Relaxed structures: Ca2AuGe2

In Ca2AuGe2, one Ca atom in 12 (11-fold site) was replaced by Ti, Sr or Ta. All runs used one cell of 30 atoms, in which the atoms and the lattice relaxed.

Ca2AuGe2 (C2/m), relaxed in r2SCAN:
{"group": "C2/m", "cell": {"a": 10.696, "b": 4.47, "c": 10.731, "beta": 118.27}, "sites": [["Au", "4i", 0.2321, 0.5, 0.3382], ["Ca", "4i", 0.0212, 0, 0.3307], ["Ca", "4i", 0.189, 0, 0.1082], ["Ge", "4i", 0.0192, 0.5, 0.8916], ["Ge", "4i", 0.1332, 0.5, 0.5572]]}

Ca2AuGe2 (C2/m), relaxed in HSE06:
{"group": "C2/m", "cell": {"a": 10.744, "b": 4.486, "c": 10.754, "beta": 118.4}, "sites": [["Au", "4i", 0.2333, 0.5, 0.3392], ["Ca", "4i", 0.0216, 0, 0.3304], ["Ca", "4i", 0.1891, 0, 0.1069], ["Ge", "4i", 0.0177, 0.5, 0.8905], ["Ge", "4i", 0.1327, 0.5, 0.5581]]}

Ti substituting for Ca (11-fold site) in Ca2AuGe2 (C2/m), 1 in 12, relaxed in r2SCAN:
30
Lattice="5.3173 6.6494 -0.0067 -5.3173 6.6494 0.0067 -5.0308 0 9.3878" pbc="T T T"
Ca 1.464 4.417 1.006
Ca -3.838 6.649 1.02
Ge -0.72 6.649 1.044
Ca 1.464 8.882 1.006
Ge -0.813 2.129 1.097
Ge -0.813 11.17 1.097
Ca -1.429 4.491 3.1
Au 1.056 6.649 3.066
Ca -1.429 8.808 3.1
Au -4.576 4.455 3.17
Au -4.576 8.844 3.17
Ti -6.585 6.649 3.286
Ge -3.661 2.226 4.15
Ge -3.661 11.073 4.15
Ge -3.701 6.649 4.182
Ge -1.345 2.153 5.096
Ge -1.345 11.145 5.096
Ge -1.466 6.649 5.27
Au -0.487 4.421 6.182
Au -5.842 6.649 6.236
Au -0.487 8.877 6.182
Ca -3.593 4.404 6.293
Ca 1.71 6.649 6.258
Ca -3.593 8.894 6.293
Ge -4.314 6.649 8.343
Ge -4.319 2.191 8.391
Ca -6.51 4.412 8.378
Ca -1.223 6.649 8.383
Ca -6.51 8.887 8.378
Ge -4.319 11.108 8.391

Ti substituting for Ca (11-fold site) in Ca2AuGe2 (C2/m), 1 in 12, relaxed in PBEsol:
30
Lattice="5.2704 6.6048 0.0273 -5.2704 6.6048 -0.0273 -4.9267 0 9.2342" pbc="T T T"
Ca 1.437 4.399 1.004
Ca -3.81 6.605 0.989
Ge -0.733 6.605 1.033
Ca 1.437 8.811 1.004
Ge -0.829 2.082 1.108
Ge -0.829 11.127 1.108
Ca -1.445 4.432 3.027
Ca -1.445 8.777 3.027
Au -4.537 4.432 3.119
Ti -6.603 6.605 3.144
Au 0.951 6.605 3.089
Au -4.537 8.777 3.119
Ge -3.616 2.211 4.077
Ge -3.637 6.605 4.128
Ge -3.616 10.999 4.077
Ge -1.29 2.141 5.033
Ge -1.29 11.069 5.033
Ge -1.287 6.605 5.102
Au -0.4 4.388 6.079
Au -5.69 6.605 6.083
Au -0.4 8.822 6.079
Ca -3.474 4.377 6.204
Ca 1.795 6.605 6.219
Ca -3.474 8.832 6.204
Ca -6.395 4.378 8.24
Ge -4.202 6.605 8.194
Ca -1.143 6.605 8.246
Ca -6.395 8.832 8.24
Ge -4.22 2.179 8.252
Ge -4.22 11.031 8.252

Ti substituting for Ca (11-fold site) in Ca2AuGe2 (C2/m), 1 in 12, relaxed in HSE06:
30
Lattice="5.3338 6.6643 0.0056 -5.3338 6.6643 -0.0056 -5.0248 0 9.3716" pbc="T T T"
Ca 1.464 4.431 1.001
Ca -3.842 6.664 1
Ge -0.723 6.664 1.05
Ca 1.464 8.897 1.001
Ge -0.821 2.108 1.123
Ge -0.821 11.221 1.123
Ca -1.441 4.488 3.083
Au 1.024 6.664 3.09
Ca -1.441 8.841 3.083
Au -4.591 4.468 3.179
Au -4.591 8.86 3.179
Ti -6.612 6.664 3.258
Ge -3.653 2.224 4.128
Ge -3.653 11.104 4.128
Ge -3.686 6.664 4.173
Ge -1.334 2.145 5.088
Ge -1.334 11.183 5.088
Ge -1.444 6.664 5.251
Au -0.451 4.434 6.144
Au -0.451 8.894 6.144
Au -5.83 6.664 6.215
Ca -3.578 4.411 6.289
Ca 1.752 6.664 6.278
Ca -3.578 8.918 6.289
Ge -4.309 6.664 8.323
Ge -4.327 2.194 8.374
Ca -6.513 4.414 8.372
Ca -1.212 6.664 8.374
Ca -6.513 8.915 8.372
Ge -4.327 11.135 8.374

Sr substituting for Ca (11-fold site) in Ca2AuGe2 (C2/m), 1 in 12, relaxed in r2SCAN:
30
Lattice="5.4002 6.712 -0.0568 -5.4002 6.712 0.0568 -5.1974 0 9.5839" pbc="T T T"
Ge -0.722 2.259 1.01
Ca 1.5 4.483 0.996
Ca -3.886 6.712 1.035
Ge -0.756 6.712 1.041
Ca 1.5 8.941 0.996
Ge -0.722 11.165 1.01
Ca -1.411 4.442 3.196
Au -4.51 4.462 3.18
Sr -6.847 6.712 3.235
Au 0.739 6.712 3.213
Au -4.51 8.962 3.18
Ca -1.411 8.982 3.196
Ge -3.722 2.242 4.244
Ge -3.685 6.712 4.211
Ge -3.722 11.182 4.244
Ge -1.461 6.712 5.328
Ge -1.545 2.253 5.424
Ge -1.545 11.171 5.424
Ca -3.79 4.497 6.379
Au -0.632 4.48 6.366
Ca 1.621 6.712 6.352
Ca -3.79 8.927 6.379
Au -0.632 8.944 6.366
Au -6.034 6.712 6.456
Ge -4.436 2.252 8.525
Ca -1.286 6.712 8.505
Ge -4.436 11.172 8.525
Ca -6.697 4.477 8.591
Ge -4.435 6.712 8.56
Ca -6.697 8.947 8.591

Sr substituting for Ca (11-fold site) in Ca2AuGe2 (C2/m), 1 in 12, relaxed in PBEsol:
30
Lattice="5.3233 6.6825 -0.0084 -5.3233 6.6825 0.0084 -5.0396 0 9.3867" pbc="T T T"
Ge -0.735 2.255 0.997
Ca 1.461 4.451 1.011
Ca -3.852 6.682 1.012
Ge -0.766 6.682 1.024
Ca 1.461 8.914 1.011
Ge -0.735 11.11 0.997
Ca -1.472 4.439 3.093
Sr -6.831 6.682 3.067
Ca -1.472 8.926 3.093
Au -4.551 4.438 3.182
Au 0.667 6.682 3.214
Au -4.551 8.927 3.182
Ge -3.699 2.227 4.198
Ge -3.69 6.682 4.176
Ge -3.699 11.138 4.198
Ge -1.366 2.239 5.238
Ge -1.365 6.682 5.214
Ge -1.366 11.126 5.238
Au -0.458 4.459 6.195
Au -5.772 6.682 6.218
Au -0.458 8.906 6.195
Ca -3.569 4.466 6.295
Ca 1.756 6.682 6.301
Ca -3.569 8.899 6.295
Ge -4.265 2.236 8.345
Ge -4.265 11.129 8.345
Ca -6.497 4.461 8.37
Ge -4.268 6.682 8.376
Ca -1.168 6.682 8.352
Ca -6.497 8.904 8.37

Sr substituting for Ca (11-fold site) in Ca2AuGe2 (C2/m), 1 in 12, relaxed in HSE06:
30
Lattice="5.408 6.7444 -0.0429 -5.408 6.7444 0.0429 -5.1804 0 9.5615" pbc="T T T"
Ge -0.72 2.27 1.018
Ca 1.502 4.5 0.995
Ca -3.894 6.744 1.024
Ge -0.752 6.744 1.049
Ca 1.502 8.989 0.995
Ge -0.72 11.219 1.018
Au -4.55 4.482 3.209
Ca -1.433 4.471 3.174
Sr -6.876 6.744 3.193
Au 0.725 6.744 3.242
Au -4.55 9.007 3.209
Ca -1.433 9.018 3.174
Ge -3.719 2.252 4.237
Ge -3.7 6.744 4.212
Ge -3.719 11.237 4.237
Ge -1.458 6.744 5.324
Ge -1.511 2.26 5.392
Ge -1.511 11.228 5.392
Au -0.586 4.5 6.325
Au -0.586 8.989 6.325
Ca -3.75 4.514 6.382
Au -5.989 6.744 6.393
Ca 1.663 6.744 6.362
Ca -3.75 8.975 6.382
Ge -4.422 2.262 8.497
Ge -4.424 6.744 8.532
Ca -1.264 6.744 8.502
Ge -4.422 11.227 8.497
Ca -6.681 4.5 8.566
Ca -6.681 8.989 8.566

Ta substituting for Ca (11-fold site) in Ca2AuGe2 (C2/m), 1 in 12, relaxed in r2SCAN:
30
Lattice="5.3203 6.6643 -0.0303 -5.3203 6.6643 0.0303 -5.0751 0 9.4101" pbc="T T T"
Ca 1.472 4.406 0.984
Ca -3.815 6.664 1.023
Ca 1.472 8.923 0.984
Ge -0.82 2.111 1.116
Ge -0.678 6.664 1.076
Ge -0.82 11.218 1.116
Au 1.292 6.664 2.963
Ca -1.406 4.545 3.134
Ca -1.406 8.784 3.134
Au -4.54 4.426 3.162
Au -4.54 8.903 3.162
Ta -6.508 6.664 3.325
Ge -3.71 2.231 4.179
Ge -3.844 6.664 4.215
Ge -3.71 11.098 4.179
Ge -1.375 2.156 5.079
Ge -1.375 11.173 5.079
Ge -1.607 6.664 5.315
Au -0.553 4.435 6.195
Ca 1.644 6.664 6.215
Au -0.553 8.893 6.195
Ca -3.651 4.403 6.315
Au -5.914 6.664 6.279
Ca -3.651 8.926 6.315
Ge -4.376 2.18 8.413
Ca -6.556 4.428 8.411
Ge -4.376 6.664 8.363
Ca -1.292 6.664 8.398
Ca -6.556 8.901 8.411
Ge -4.376 11.148 8.413

Ta substituting for Ca (11-fold site) in Ca2AuGe2 (C2/m), 1 in 12, relaxed in PBEsol:
30
Lattice="5.268 6.6007 0.0334 -5.268 6.6007 -0.0334 -4.9136 0 9.2082" pbc="T T T"
Ca 1.43 4.389 0.999
Ca -3.801 6.601 0.983
Ge -0.724 6.601 1.038
Ca 1.43 8.813 0.999
Ge -0.85 2.041 1.144
Ge -0.85 11.161 1.144
Ca -1.439 4.424 3.015
Ca -1.439 8.777 3.015
Au -4.506 4.427 3.106
Ta -6.624 6.601 3.102
Au 1.017 6.601 3.054
Au -4.506 8.775 3.106
Ge -3.627 2.214 4.08
Ge -3.634 6.601 4.13
Ge -3.627 10.987 4.08
Ge -1.288 2.122 5.002
Ge -1.238 6.601 5.044
Ge -1.288 11.079 5.002
Au -0.397 4.385 6.058
Au -5.677 6.601 6.068
Au -0.397 8.817 6.058
Ca -3.462 4.371 6.192
Ca 1.81 6.601 6.212
Ca -3.462 8.831 6.192
Ge -4.227 2.17 8.238
Ca -6.385 4.371 8.225
Ge -4.193 6.601 8.166
Ca -1.14 6.601 8.212
Ca -6.385 8.83 8.225
Ge -4.227 11.031 8.238

Ta substituting for Ca (11-fold site) in Ca2AuGe2 (C2/m), 1 in 12, relaxed in HSE06:
30
Lattice="5.3303 6.6865 -0.022 -5.3303 6.6865 0.022 -5.0698 0 9.4107" pbc="T T T"
Ca 1.474 4.427 0.98
Ca -3.819 6.686 1.01
Ca 1.474 8.946 0.98
Ge -0.822 2.103 1.132
Ge -0.676 6.686 1.079
Ge -0.822 11.27 1.132
Au 1.256 6.686 2.991
Ca -1.412 4.554 3.123
Ca -1.412 8.819 3.123
Au -4.549 4.435 3.167
Au -4.549 8.938 3.167
Ta -6.505 6.686 3.346
Ge -3.696 2.235 4.172
Ge -3.864 6.686 4.221
Ge -3.696 11.138 4.172
Ge -1.359 2.161 5.082
Ge -1.359 11.212 5.082
Ge -1.595 6.686 5.294
Au -0.526 4.451 6.173
Ca 1.67 6.686 6.235
Au -0.526 8.922 6.173
Ca -3.639 4.415 6.318
Au -5.906 6.686 6.275
Ca -3.639 8.958 6.318
Ge -4.385 2.186 8.412
Ca -6.558 4.44 8.42
Ge -4.372 6.686 8.357
Ca -1.287 6.686 8.395
Ca -6.558 8.933 8.42
Ge -4.385 11.187 8.412
